Relaxed structures: TiNBr

In a sheet of TiNBr, every Ti atom was replaced by Ge, Zr, Sn or Hf. Each began in the structure of TiNBr, and the atoms and the in-plane lattice relaxed within its symmetry.

A sheet of TiNBr, relaxed in PBE (GPAW):
6
Lattice="3.9544 0 0 0 3.378 0 0 0 18.4623" pbc="T T F"
Br 0 0 6.477
Ti 0 1.689 8.481
N 1.977 1.689 8.886
N 0 0 9.576
Ti 1.977 0 9.981
Br 1.977 1.689 11.985

A sheet of GeNBr, relaxed in PBE (GPAW):
6
Lattice="3.8839 0 0 0 3.3208 0 0 0 18.2989" pbc="T T F"
Br 0 0 6.355
Ge 0 1.66 8.338
N 1.942 1.66 8.757
N 0 0 9.542
Ge 1.942 0 9.961
Br 1.942 1.66 11.944

A sheet of ZrNBr, relaxed in PBE (GPAW):
6
Lattice="4.1272 0 0 0 3.6178 0 0 0 18.7902" pbc="T T F"
Br 0 0 6.412
Zr 0 1.809 8.515
N 2.064 1.809 9.117
N 0 0 9.673
Zr 2.064 0 10.275
Br 2.064 1.809 12.379

A sheet of SnNBr, relaxed in PBE (GPAW):
6
Lattice="4.1833 0 0 0 3.5988 0 0 0 18.7126" pbc="T T F"
Br 0 0 6.366
Sn 0 1.799 8.454
N 2.092 1.799 8.953
N 0 0 9.76
Sn 2.092 0 10.259
Br 2.092 1.799 12.346

A sheet of HfNBr, relaxed in PBE (GPAW):
6
Lattice="4.1501 0 0 0 3.5837 0 0 0 18.7643" pbc="T T F"
Br 0 0 6.428
Hf 0 1.792 8.52
N 2.075 1.792 9.07
N 0 0 9.695
Hf 2.075 0 10.244
Br 2.075 1.792 12.337

A sheet of GeNBr, held on the lattice of TiNBr, relaxed in PBE (GPAW):
6
Lattice="3.9544 0 0 0 3.378 0 0 0 18.4623" pbc="T T F"
Br 0 0 6.455
Ge 0 1.689 8.435
N 1.977 1.689 8.849
N 0 0 9.614
Ge 1.977 0 10.027
Br 1.977 1.689 12.008
